Relaxed structures: Ge5SiN8

In Ge5SiN8, one Ge atom in 10 (site 1 of 2) was replaced by Al, Ga or Sb. All runs used one cell of 28 atoms, in which the atoms and the lattice relaxed.

Al substituting for Ge (site 1 of 2) in Ge5SiN8 (I-4), 1 in 10, spin-polarized, relaxed in PBEsol (VASP):
28
Lattice="0.0026 -0.0025 6.7096 -6.7711 -0.0028 -0.0026 -0.0029 -6.789 0.0025" pbc="T T T"
N -1.893 -6.618 0.649
N -4.886 -0.18 0.647
Ge -0.883 -5.086 0.838
Ge -5.88 -1.687 0.858
N -1.951 -3.564 0.996
N -4.827 -3.225 0.986
Ge -3.405 -0.01 1.68
N -6.604 -5.348 2.362
N -0.186 -1.451 2.359
Ge -5.078 -4.286 2.498
Ge -1.694 -2.516 2.499
N -3.551 -5.286 2.719
N -3.203 -1.506 2.73
Si -6.752 -0.014 3.351
N -1.488 -3.571 3.983
N -5.276 -3.229 3.993
Ge -2.51 -5.083 4.232
Ge -4.284 -1.689 4.208
N -1.442 -6.615 4.337
N -5.324 -0.181 4.318
Ge -0.003 -3.411 5.052
N -3.538 -4.84 5.731
N -3.21 -1.947 5.72
Al -5.075 -5.912 5.848
Ge -1.689 -0.874 5.854
N -6.614 -4.905 6.067
N -0.172 -1.89 6.074
Si -3.378 -3.41 6.695

Ga substituting for Ge (site 1 of 2) in Ge5SiN8 (I-4), 1 in 10, spin-polarized, relaxed in PBEsol (VASP):
28
Lattice="0.002 -0.0038 6.7137 -6.7739 -0.0041 -0.002 -0.0042 -6.8181 0.0038" pbc="T T T"
N -1.901 -6.641 0.652
N -4.889 -0.202 0.681
Ge -0.9 -5.103 0.846
Ge -5.886 -1.707 0.86
N -1.956 -3.575 1.003
N -4.833 -3.248 0.987
Ge -3.402 -0.015 1.698
N -6.61 -5.377 2.361
N -0.193 -1.46 2.355
Ge -5.081 -4.314 2.502
Ge -1.694 -2.528 2.501
N -3.552 -5.312 2.728
N -3.198 -1.517 2.738
Si -6.759 -0.022 3.339
N -1.483 -3.585 3.979
N -5.277 -3.251 3.995
Ge -2.499 -5.1 4.231
Ge -4.283 -1.712 4.211
N -1.44 -6.641 4.341
N -5.329 -0.211 4.289
Ge -0.005 -3.411 5.053
N -3.51 -4.839 5.733
N -3.212 -1.95 5.728
Ga -5.075 -5.942 5.85
Ge -1.692 -0.871 5.859
N -6.65 -4.908 6.071
N -0.173 -1.891 6.076
Si -3.378 -3.414 6.704

Sb substituting for Ge (site 1 of 2) in Ge5SiN8 (I-4), 1 in 10, spin-polarized, relaxed in PBEsol (VASP):
28
Lattice="0.0072 0.0325 6.7361 -6.8554 -0.0249 -0.0073 -0.025 -6.8954 -0.0331" pbc="T T T"
Si -3.384 -3.393 -0.002
N -1.969 -6.723 0.646
N -4.961 -0.24 0.745
Ge -1.007 -5.149 0.862
N -4.894 -3.323 0.948
Ge -5.968 -1.78 0.851
N -1.999 -3.59 1.03
Ge -3.438 -0.023 1.755
N -6.716 -5.455 2.321
N -0.207 -1.482 2.326
Ge -5.167 -4.391 2.486
Ge -1.716 -2.522 2.487
N -3.241 -1.552 2.734
N -3.622 -5.387 2.753
Si -0.015 -0.033 3.286
N -1.486 -3.576 3.946
N -5.341 -3.354 4.028
Ge -2.447 -5.115 4.184
Ge -4.314 -1.811 4.191
N -5.429 -0.346 4.194
N -1.454 -6.701 4.294
Ge -0.05 -3.36 5.044
N -3.253 -1.91 5.739
Sb -5.133 -5.935 5.77
N -3.346 -4.793 5.757
Ge -1.719 -0.822 5.88
N -0.032 -4.88 6.07
N -0.187 -1.853 6.095
